Relaxed structures: YB2

In YB2, one Y atom in 8 was replaced by Ag or In. All runs used one cell of 24 atoms, in which the atoms and the lattice relaxed.

YB2 (P6/mmm), relaxed in LDA (our DFT code):
{"group": "P6/mmm", "cell": {"a": 3.247, "c": 3.8}, "sites": [["B", "2d", "1/3", "2/3", 0.5], ["Y", "1a", 0, 0, 0]]}

YB2 (P6/mmm), relaxed in rMS-RPBEl (VASP):
{"group": "P6/mmm", "cell": {"a": 3.306, "c": 3.871}, "sites": [["B", "2d", "1/3", "2/3", 0.5], ["Y", "1a", 0, 0, 0]]}

Ag substituting for Y in YB2 (P6/mmm), 1 in 8, relaxed in r2SCAN (our DFT code):
{"group": "P6/mmm", "cell": {"a": 6.516, "c": 7.752}, "sites": [["Ag", "1a", 0, 0, 0], ["B", "4h", "1/3", "2/3", 0.2456], ["B", "12o", 0.1662, 0.3324, 0.2538], ["Y", "1b", 0, 0, 0.5], ["Y", "3f", 0, 0.5, 0], ["Y", "3g", 0, 0.5, 0.5]]}

Ag substituting for Y in YB2 (P6/mmm), 1 in 8, relaxed in PBEsol (GPAW):
{"group": "P6/mmm", "cell": {"a": 6.463, "c": 7.648}, "sites": [["Ag", "1a", 0, 0, 0], ["B", "4h", "1/3", "2/3", 0.2458], ["B", "12o", 0.1664, 0.3328, 0.2533], ["Y", "1b", 0, 0, 0.5], ["Y", "3f", 0, 0.5, 0], ["Y", "3g", 0, 0.5, 0.5]]}

Ag substituting for Y in YB2 (P6/mmm), 1 in 8, relaxed in LDA (our DFT code):
{"group": "P6/mmm", "cell": {"a": 6.41, "c": 7.609}, "sites": [["Ag", "1a", 0, 0, 0], ["B", "4h", "1/3", "2/3", 0.2456], ["B", "12o", 0.1664, 0.3328, 0.2529], ["Y", "1b", 0, 0, 0.5], ["Y", "3f", 0, 0.5, 0], ["Y", "3g", 0, 0.5, 0.5]]}

Ag substituting for Y in YB2 (P6/mmm), 1 in 8, relaxed in r2SCAN+SOC (our DFT code):
{"group": "P6/mmm", "cell": {"a": 6.516, "c": 7.751}, "sites": [["Ag", "1a", 0, 0, 0], ["B", "4h", "1/3", "2/3", 0.2457], ["B", "12o", 0.1662, 0.3324, 0.2538], ["Y", "1b", 0, 0, 0.5], ["Y", "3f", 0, 0.5, 0], ["Y", "3g", 0, 0.5, 0.5]]}

Ag substituting for Y in YB2 (P6/mmm), 1 in 8, relaxed in rMS-RPBEl (VASP):
{"group": "P6/mmm", "cell": {"a": 6.526, "c": 7.759}, "sites": [["Ag", "1a", 0, 0, 0], ["B", "4h", "1/3", "2/3", 0.2459], ["B", "12o", 0.1661, 0.3322, 0.2536], ["Y", "1b", 0, 0, 0.5], ["Y", "3f", 0, 0.5, 0], ["Y", "3g", 0, 0.5, 0.5]]}

Ag substituting for Y in YB2 (P6/mmm), 1 in 8, relaxed in HSE06 (our DFT code):
{"group": "P6/mmm", "cell": {"a": 6.501, "c": 7.711}, "sites": [["Ag", "1a", 0, 0, 0], ["B", "4h", "1/3", "2/3", 0.2458], ["B", "12o", 0.1663, 0.3325, 0.2543], ["Y", "1b", 0, 0, 0.5], ["Y", "3f", 0, 0.5, 0], ["Y", "3g", 0, 0.5, 0.5]]}

In substituting for Y in YB2 (P6/mmm), 1 in 8, relaxed in r2SCAN (our DFT code):
{"group": "P6/mmm", "cell": {"a": 6.526, "c": 7.767}, "sites": [["B", "4h", "1/3", "2/3", 0.2462], ["B", "12o", 0.1675, 0.3351, 0.2538], ["In", "1a", 0, 0, 0], ["Y", "1b", 0, 0, 0.5], ["Y", "3f", 0, 0.5, 0], ["Y", "3g", 0, 0.5, 0.5]]}

In substituting for Y in YB2 (P6/mmm), 1 in 8, relaxed in PBEsol (GPAW):
{"group": "P6/mmm", "cell": {"a": 6.473, "c": 7.672}, "sites": [["B", "4h", "1/3", "2/3", 0.2464], ["B", "12o", 0.1677, 0.3353, 0.254], ["In", "1a", 0, 0, 0], ["Y", "1b", 0, 0, 0.5], ["Y", "3f", 0, 0.5, 0], ["Y", "3g", 0, 0.5, 0.5]]}

In substituting for Y in YB2 (P6/mmm), 1 in 8, relaxed in LDA (our DFT code):
{"group": "P6/mmm", "cell": {"a": 6.42, "c": 7.637}, "sites": [["B", "4h", "1/3", "2/3", 0.2463], ["B", "12o", 0.1676, 0.3352, 0.2539], ["In", "1a", 0, 0, 0], ["Y", "1b", 0, 0, 0.5], ["Y", "3f", 0, 0.5, 0], ["Y", "3g", 0, 0.5, 0.5]]}

In substituting for Y in YB2 (P6/mmm), 1 in 8, relaxed in r2SCAN+SOC (our DFT code):
{"group": "P6/mmm", "cell": {"a": 6.524, "c": 7.769}, "sites": [["B", "4h", "1/3", "2/3", 0.2462], ["B", "12o", 0.1676, 0.3352, 0.2538], ["In", "1a", 0, 0, 0], ["Y", "1b", 0, 0, 0.5], ["Y", "3f", 0, 0.5, 0], ["Y", "3g", 0, 0.5, 0.5]]}

In substituting for Y in YB2 (P6/mmm), 1 in 8, relaxed in rMS-RPBEl (VASP):
{"group": "P6/mmm", "cell": {"a": 6.533, "c": 7.794}, "sites": [["B", "4h", "1/3", "2/3", 0.2463], ["B", "12o", 0.1675, 0.3349, 0.2547], ["In", "1a", 0, 0, 0], ["Y", "1b", 0, 0, 0.5], ["Y", "3f", 0, 0.5, 0], ["Y", "3g", 0, 0.5, 0.5]]}

In substituting for Y in YB2 (P6/mmm), 1 in 8, relaxed in HSE06 (our DFT code):
{"group": "P6/mmm", "cell": {"a": 6.512, "c": 7.712}, "sites": [["B", "4h", "1/3", "2/3", 0.2463], ["B", "12o", 0.1676, 0.3353, 0.2537], ["In", "1a", 0, 0, 0], ["Y", "1b", 0, 0, 0.5], ["Y", "3f", 0, 0.5, 0], ["Y", "3g", 0, 0.5, 0.5]]}
